Relaxed structures: SnGe5Se6

Biaxial strain was applied to SnGe5Se6 in the (001) plane. Positive strain is tensile. Indices refer to the conventional cell of the ordered crystal (Pm). The atoms and the rest of the lattice relaxed, so that the only stress is the imposed one.

SnGe5Se6 (Pm), -0.5% biaxial strain in the (001) plane, relaxed in PBEsol:
{"group": "Pm", "cell": {"a": 4.01, "b": 11.874, "c": 5.691, "beta": 91.59}, "sites": [["Ge", "1a", 0.9938, 0, 0.0068], ["Ge", "2c", 0.5045, 0.1615, 0.5043], ["Ge", "2c", 0.9956, 0.3298, 0.0086], ["Se", "1a", 0.0379, 0, 0.4719], ["Se", "1b", 0.5492, 0.5, 0.9872], ["Se", "2c", 0.037, 0.3215, 0.4707], ["Se", "2c", 0.5416, 0.1655, 0.9725], ["Sn", "1b", 0.5135, 0.5, 0.496]]}

SnGe5Se6 (Pm), +0.5% biaxial strain in the (001) plane, relaxed in PBEsol:
{"group": "Pm", "cell": {"a": 4.05, "b": 11.994, "c": 5.686, "beta": 91.96}, "sites": [["Ge", "1a", 0.9884, 0, 0.0061], ["Ge", "2c", 0.4975, 0.1617, 0.503], ["Ge", "2c", 0.9911, 0.3293, 0.0084], ["Se", "1a", 0.0429, 0, 0.4726], ["Se", "1b", 0.5572, 0.5, 0.9875], ["Se", "2c", 0.0416, 0.3216, 0.4716], ["Se", "2c", 0.5464, 0.1653, 0.9735], ["Sn", "1b", 0.5101, 0.5, 0.4949]]}

SnGe5Se6 (Pm), +1% biaxial strain in the (001) plane, relaxed in PBEsol:
{"group": "Pm", "cell": {"a": 4.07, "b": 12.053, "c": 5.683, "beta": 92.11}, "sites": [["Ge", "1a", 0.9861, 0, 0.0059], ["Ge", "2c", 0.4948, 0.1617, 0.5025], ["Ge", "2c", 0.9892, 0.3291, 0.0085], ["Se", "1a", 0.0448, 0, 0.4727], ["Se", "1b", 0.5608, 0.5, 0.9877], ["Se", "2c", 0.0434, 0.3217, 0.4718], ["Se", "2c", 0.5483, 0.1653, 0.9738], ["Sn", "1b", 0.5087, 0.5, 0.4945]]}

SnGe5Se6 (Pm), +1% biaxial strain in the (001) plane, other dimensions held, relaxed in PBEsol:
{"group": "Pm", "cell": {"a": 4.07, "b": 12.053, "c": 5.688, "beta": 91.78}, "sites": [["Ge", "1a", 0.9862, 0, 0.0057], ["Ge", "2c", 0.4947, 0.1617, 0.5021], ["Ge", "2c", 0.9895, 0.329, 0.0083], ["Se", "1a", 0.0446, 0, 0.4729], ["Se", "1b", 0.5614, 0.5, 0.9879], ["Se", "2c", 0.043, 0.3216, 0.472], ["Se", "2c", 0.5485, 0.1653, 0.9742], ["Sn", "1b", 0.5082, 0.5, 0.4944]]}
